Relaxed structures: CdHg4Te5

In CdHg4Te5, every Cd atom was replaced by Mg or Zn. Each began in the structure of CdHg4Te5, and the atoms and the lattice relaxed within its symmetry.

CdHg4Te5 (R3m), relaxed in r2SCAN (our DFT code):
{"group": "R3m", "cell": {"a": 4.65, "c": 56.833}, "sites": [["Cd", "3a", 0, 0, 0.9999], ["Hg", "3a", 0, 0, 0.2], ["Hg", "3a", 0, 0, 0.3999], ["Hg", "3a", 0, 0, 0.6001], ["Hg", "3a", 0, 0, 0.7999], ["Te", "3a", 0, 0, 0.0499], ["Te", "3a", 0, 0, 0.2501], ["Te", "3a", 0, 0, 0.4499], ["Te", "3a", 0, 0, 0.6503], ["Te", "3a", 0, 0, 0.85]]}

CdHg4Te5 (R3m), relaxed in r2SCAN+D4 (our DFT code):
{"group": "R3m", "cell": {"a": 4.629, "c": 56.578}, "sites": [["Cd", "3a", 0, 0, 0.0001], ["Hg", "3a", 0, 0, 0.2001], ["Hg", "3a", 0, 0, 0.3999], ["Hg", "3a", 0, 0, 0.6001], ["Hg", "3a", 0, 0, 0.8], ["Te", "3a", 0, 0, 0.15], ["Te", "3a", 0, 0, 0.3497], ["Te", "3a", 0, 0, 0.5501], ["Te", "3a", 0, 0, 0.7499], ["Te", "3a", 0, 0, 0.9501]]}

CdHg4Te5 (R3m), relaxed in MS1 (VASP):
{"group": "R3m", "cell": {"a": 4.617, "c": 56.429}, "sites": [["Cd", "3a", 0, 0, 0.0001], ["Hg", "3a", 0, 0, 0.1998], ["Hg", "3a", 0, 0, 0.4002], ["Hg", "3a", 0, 0, 0.5998], ["Hg", "3a", 0, 0, 0.7999], ["Te", "3a", 0, 0, 0.0504], ["Te", "3a", 0, 0, 0.2499], ["Te", "3a", 0, 0, 0.4501], ["Te", "3a", 0, 0, 0.6499], ["Te", "3a", 0, 0, 0.8499]]}

CdHg4Te5 (R3m), relaxed in HISS (our DFT code):
{"group": "R3m", "cell": {"a": 4.609, "c": 56.422}, "sites": [["Cd", "3a", 0, 0, 0.9999], ["Hg", "3a", 0, 0, 0.1999], ["Hg", "3a", 0, 0, 0.4001], ["Hg", "3a", 0, 0, 0.5999], ["Hg", "3a", 0, 0, 0.8], ["Te", "3a", 0, 0, 0.0501], ["Te", "3a", 0, 0, 0.25], ["Te", "3a", 0, 0, 0.4501], ["Te", "3a", 0, 0, 0.65], ["Te", "3a", 0, 0, 0.85]]}

CdHg4Te5 (R3m), relaxed in HSE06 (our DFT code):
{"group": "R3m", "cell": {"a": 4.641, "c": 56.801}, "sites": [["Cd", "3a", 0, 0, 0.0001], ["Hg", "3a", 0, 0, 0.2001], ["Hg", "3a", 0, 0, 0.4], ["Hg", "3a", 0, 0, 0.6], ["Hg", "3a", 0, 0, 0.8001], ["Te", "3a", 0, 0, 0.15], ["Te", "3a", 0, 0, 0.3499], ["Te", "3a", 0, 0, 0.55], ["Te", "3a", 0, 0, 0.75], ["Te", "3a", 0, 0, 0.95]]}

MgHg4Te5 (R3m), relaxed in r2SCAN+D4 (our DFT code):
{"group": "R3m", "cell": {"a": 4.621, "c": 56.301}, "sites": [["Hg", "3a", 0, 0, 0.2002], ["Hg", "3a", 0, 0, 0.3994], ["Hg", "3a", 0, 0, 0.6008], ["Hg", "3a", 0, 0, 0.7996], ["Mg", "3a", 0, 0, 0.9995], ["Te", "3a", 0, 0, 0.0491], ["Te", "3a", 0, 0, 0.2505], ["Te", "3a", 0, 0, 0.4496], ["Te", "3a", 0, 0, 0.6514], ["Te", "3a", 0, 0, 0.85]]}

MgHg4Te5 (R3m), relaxed in MS1 (VASP):
{"group": "R3m", "cell": {"a": 4.615, "c": 56.175}, "sites": [["Hg", "3a", 0, 0, 0.1999], ["Hg", "3a", 0, 0, 0.3997], ["Hg", "3a", 0, 0, 0.6003], ["Hg", "3a", 0, 0, 0.7997], ["Mg", "3a", 0, 0, 0.9997], ["Te", "3a", 0, 0, 0.0499], ["Te", "3a", 0, 0, 0.2502], ["Te", "3a", 0, 0, 0.4498], ["Te", "3a", 0, 0, 0.6508], ["Te", "3a", 0, 0, 0.85]]}

MgHg4Te5 (R3m), relaxed in HISS (our DFT code):
{"group": "R3m", "cell": {"a": 4.602, "c": 56.187}, "sites": [["Hg", "3a", 0, 0, 0.2001], ["Hg", "3a", 0, 0, 0.3996], ["Hg", "3a", 0, 0, 0.6005], ["Hg", "3a", 0, 0, 0.7998], ["Mg", "3a", 0, 0, 0.9996], ["Te", "3a", 0, 0, 0.0494], ["Te", "3a", 0, 0, 0.2503], ["Te", "3a", 0, 0, 0.4498], ["Te", "3a", 0, 0, 0.6509], ["Te", "3a", 0, 0, 0.85]]}

MgHg4Te5 (R3m), relaxed in HSE06 (our DFT code):
{"group": "R3m", "cell": {"a": 4.631, "c": 56.519}, "sites": [["Hg", "3a", 0, 0, 0.2001], ["Hg", "3a", 0, 0, 0.3995], ["Hg", "3a", 0, 0, 0.6007], ["Hg", "3a", 0, 0, 0.7997], ["Mg", "3a", 0, 0, 0.9995], ["Te", "3a", 0, 0, 0.0492], ["Te", "3a", 0, 0, 0.2505], ["Te", "3a", 0, 0, 0.4496], ["Te", "3a", 0, 0, 0.6511], ["Te", "3a", 0, 0, 0.85]]}

ZnHg4Te5 (R3m), relaxed in r2SCAN (our DFT code):
{"group": "R3m", "cell": {"a": 4.583, "c": 56.232}, "sites": [["Hg", "3a", 0, 0, 0.201], ["Hg", "3a", 0, 0, 0.398], ["Hg", "3a", 0, 0, 0.6026], ["Hg", "3a", 0, 0, 0.7994], ["Te", "3a", 0, 0, 0.0468], ["Te", "3a", 0, 0, 0.2513], ["Te", "3a", 0, 0, 0.4482], ["Te", "3a", 0, 0, 0.6532], ["Te", "3a", 0, 0, 0.8497], ["Zn", "3a", 0, 0, 0.9997]]}

ZnHg4Te5 (R3m), relaxed in HISS (our DFT code):
{"group": "R3m", "cell": {"a": 4.55, "c": 55.769}, "sites": [["Hg", "3a", 0, 0, 0.2008], ["Hg", "3a", 0, 0, 0.3981], ["Hg", "3a", 0, 0, 0.6023], ["Hg", "3a", 0, 0, 0.7995], ["Te", "3a", 0, 0, 0.0472], ["Te", "3a", 0, 0, 0.2512], ["Te", "3a", 0, 0, 0.4485], ["Te", "3a", 0, 0, 0.6528], ["Te", "3a", 0, 0, 0.8498], ["Zn", "3a", 0, 0, 0.9997]]}

ZnHg4Te5 (R3m), relaxed in HSE06 (our DFT code):
{"group": "R3m", "cell": {"a": 4.582, "c": 56.141}, "sites": [["Hg", "3a", 0, 0, 0.2008], ["Hg", "3a", 0, 0, 0.3981], ["Hg", "3a", 0, 0, 0.6023], ["Hg", "3a", 0, 0, 0.7994], ["Te", "3a", 0, 0, 0.0472], ["Te", "3a", 0, 0, 0.2512], ["Te", "3a", 0, 0, 0.4485], ["Te", "3a", 0, 0, 0.6529], ["Te", "3a", 0, 0, 0.8498], ["Zn", "3a", 0, 0, 0.9997]]}

MgHg4Te5 (R3m), held on the lattice of CdHg4Te5, relaxed in r2SCAN (our DFT code):
{"group": "R3m", "cell": {"a": 4.65, "c": 56.835}, "sites": [["Hg", "3a", 0, 0, 0.2002], ["Hg", "3a", 0, 0, 0.3994], ["Hg", "3a", 0, 0, 0.6007], ["Hg", "3a", 0, 0, 0.7997], ["Mg", "3a", 0, 0, 0.9995], ["Te", "3a", 0, 0, 0.0491], ["Te", "3a", 0, 0, 0.2505], ["Te", "3a", 0, 0, 0.4496], ["Te", "3a", 0, 0, 0.6513], ["Te", "3a", 0, 0, 0.85]]}

MgHg4Te5 (R3m), held on the lattice of CdHg4Te5, relaxed in PBEsol (our DFT code):
{"group": "R3m", "cell": {"a": 4.605, "c": 56.252}, "sites": [["Hg", "3a", 0, 0, 0.2003], ["Hg", "3a", 0, 0, 0.3995], ["Hg", "3a", 0, 0, 0.6004], ["Hg", "3a", 0, 0, 0.7999], ["Mg", "3a", 0, 0, 0.0004], ["Te", "3a", 0, 0, 0.15], ["Te", "3a", 0, 0, 0.349], ["Te", "3a", 0, 0, 0.5503], ["Te", "3a", 0, 0, 0.7497], ["Te", "3a", 0, 0, 0.9505]]}

MgHg4Te5 (R3m), held on the lattice of CdHg4Te5, relaxed in HISS (our DFT code):
{"group": "R3m", "cell": {"a": 4.609, "c": 56.425}, "sites": [["Hg", "3a", 0, 0, 0.2001], ["Hg", "3a", 0, 0, 0.3997], ["Hg", "3a", 0, 0, 0.6005], ["Hg", "3a", 0, 0, 0.7998], ["Mg", "3a", 0, 0, 0.9996], ["Te", "3a", 0, 0, 0.0494], ["Te", "3a", 0, 0, 0.2503], ["Te", "3a", 0, 0, 0.4498], ["Te", "3a", 0, 0, 0.6508], ["Te", "3a", 0, 0, 0.85]]}

MgHg4Te5 (R3m), held on the lattice of CdHg4Te5, relaxed in HSE06 (our DFT code):
{"group": "R3m", "cell": {"a": 4.641, "c": 56.801}, "sites": [["Hg", "3a", 0, 0, 0.2001], ["Hg", "3a", 0, 0, 0.3995], ["Hg", "3a", 0, 0, 0.6006], ["Hg", "3a", 0, 0, 0.7997], ["Mg", "3a", 0, 0, 0.9996], ["Te", "3a", 0, 0, 0.0492], ["Te", "3a", 0, 0, 0.2504], ["Te", "3a", 0, 0, 0.4496], ["Te", "3a", 0, 0, 0.651], ["Te", "3a", 0, 0, 0.85]]}
